Relaxed structures: Ga3AlSb4

In Ga3AlSb4, a fraction x of the Ga atoms was replaced by In. Every composition used one cell of 16 atoms with 6 of these sites, and the atoms and the lattice relaxed.

In3AlSb4 (Amm2), relaxed in LDA (VASP):
{"group": "Amm2", "cell": {"a": 4.508, "b": 9.013, "c": 12.749}, "sites": [["Al", "2a", 0, 0, 0.4997], ["In", "2a", 0, 0, 0.0012], ["In", "4e", 0.5, 0.2489, 0.2502], ["Sb", "2b", 0.5, 0, 0.3828], ["Sb", "2b", 0.5, 0, 0.8754], ["Sb", "4d", 0, 0.2419, 0.6215]]}
